Relaxed structures: LiInO2

The amount of Ni in strained LiInO2 was varied, by putting it in place of one Li atom in cells of 40 and 16 atoms. In each cell the atoms and the lattice normal to the strained plane relaxed.

LiInO2 (I41/amd), under +1.2% of biaxial strain in the (001) plane, relaxed in PBEsol (Quantum ESPRESSO):
{"group": "I4_1/amd", "origin": 2, "cell": {"a": 4.391, "c": 9.055}, "sites": [["In", "4b", 0, 0.25, 0.375], ["Li", "4a", 0, 0.25, 0.875], ["O", "8e", 0, 0.25, 0.1375]]}

Ni substituting for Li in LiInO2 (I41/amd), under +1.2% of biaxial strain in the (001) plane, 10% Ni, spin-polarized, relaxed in PBEsol (Quantum ESPRESSO):
{"group": "I-4", "cell": {"a": 9.819, "c": 9.163}, "sites": [["In", "2b", 0, 0, 0.5], ["In", "2c", 0, 0.5, 0.25], ["In", "8g", 0.0999, 0.8, 0.7498], ["In", "8g", 0.1005, 0.3014, 0.0001], ["Li", "2d", 0, 0.5, 0.75], ["Li", "8g", 0.0953, 0.2964, 0.4965], ["Li", "8g", 0.1001, 0.8015, 0.2494], ["Ni", "2a", 0, 0, 0], ["O", "4e", 0, 0, 0.2667], ["O", "4f", 0, 0.5, 0.0139], ["O", "8g", 0.0957, 0.8077, 0.9882], ["O", "8g", 0.0998, 0.3003, 0.7632], ["O", "8g", 0.1001, 0.2997, 0.2368], ["O", "8g", 0.1026, 0.7998, 0.5132]]}

Ni substituting for Li in LiInO2 (I41/amd), under +1.2% of biaxial strain in the (001) plane, 25% Ni, spin-polarized, relaxed in PBEsol (Quantum ESPRESSO):
16
Lattice="2.1956 -2.1956 4.6841 -2.1956 2.1956 4.6841 -4.3913 -4.3913 0" pbc="T T T"
In -2.196 -2.196 0
Ni 0 0 0
O -2.196 -2.196 2.209
In -2.202 -4.398 2.342
Li -4.398 -2.202 2.342
Li 0.006 -2.189 2.342
In -2.189 0.007 2.342
O 0 0 2.563
O -2.177 -4.447 4.543
O -2.214 0.056 4.543
Li -2.196 -2.196 4.684
In 0 0 4.684
O -4.447 -2.177 4.825
O 0.056 -2.214 4.825
O 0 0 6.805
O -2.196 -2.196 7.159
